Orthorhombic Ca2Rh2Hg from first principles

This crystal was derived from Ca2Rh2Zn (Immm) by replacing Zn by Hg.

The geometry is from r2SCAN (our DFT code, 500 eV cutoff) under symmetry constraints. Values from the hybrid HSE06 (our DFT code), PBEsol (our DFT code) and the machine-learned potential PET-OMAD-S follow a separate relaxation.

Computing times, on virtual CPUs of a shared AMD EPYC server
Method | k-points | One run
r2SCAN (our DFT code) | 12×12×12 | 2.4 min on 1 CPU
PBEsol (our DFT code) | 12×12×12 | 79 s on 1 CPU
OFR2 (VASP) | 12×12×12 | not given
r2SCAN+SOC (our DFT code) | 12×12×12 | 74 s on 4 CPUs
HISS (our DFT code) | 10×10×10 | 59 s on 12 CPUs
HSE06 (our DFT code) | 10×10×10 | 40 s on 12 CPUs
PET-OMAD-S | n/a | under 1 s on 1 CPU
One run is the wall time to compute the 5-atom cell from scratch, at fixed geometry with those k-points, plus any analysis of its bands, orbitals and charges, which differs between methods.

HSE06 tends to make a metal's bands too wide and its moments too large, so a GGA is often nearer to measurement. The density of states is a broadened average over interpolated bands, and can be 20% or more from the value at the Fermi level itself.

The crystal is orthorhombic (Immm). Its primitive cell in extended XYZ format, in Å:
5
Lattice="-2.224 2.8441 4.2418 2.224 -2.8441 4.2418 2.224 2.8441 -4.2418" pbc="T T T"
Ca 0 0 2.499
Ca 0 0 5.985
Hg 2.224 0 0
Rh 0 1.585 0
Rh 0 4.104 0

Property | r2SCAN | HSE06 | PBEsol | PET-OMAD-S
Formation energy (eV/atom) | −0.456 | −0.489 | −0.400 | −0.391
Volume per atom (Å³) | 21.46 | 21.62 | 20.96 | 21.01
Bulk modulus (GPa) | n/a | n/a | 83 | 79
Density of states at E_F (states/eV per atom) | 0.59 | 0.41 | 0.69 | n/a
Shear modulus (GPa) | n/a | n/a | 31 | 27
Debye temperature from elasticity (K) | n/a | n/a | 242 | 227
Highest phonon at Γ (cm⁻¹) | 214 | 212 | 217 | 212

It has no band gap in r2SCAN, and the states at the Fermi level are mainly Rh d. It has none in HISS or HSE06 either. Local-orbital BLYP in the program SIESTA disagrees on the formation energy, giving −0.739 eV/atom.

At 0 K, r2SCAN finds no imaginary vibration at the zone centre.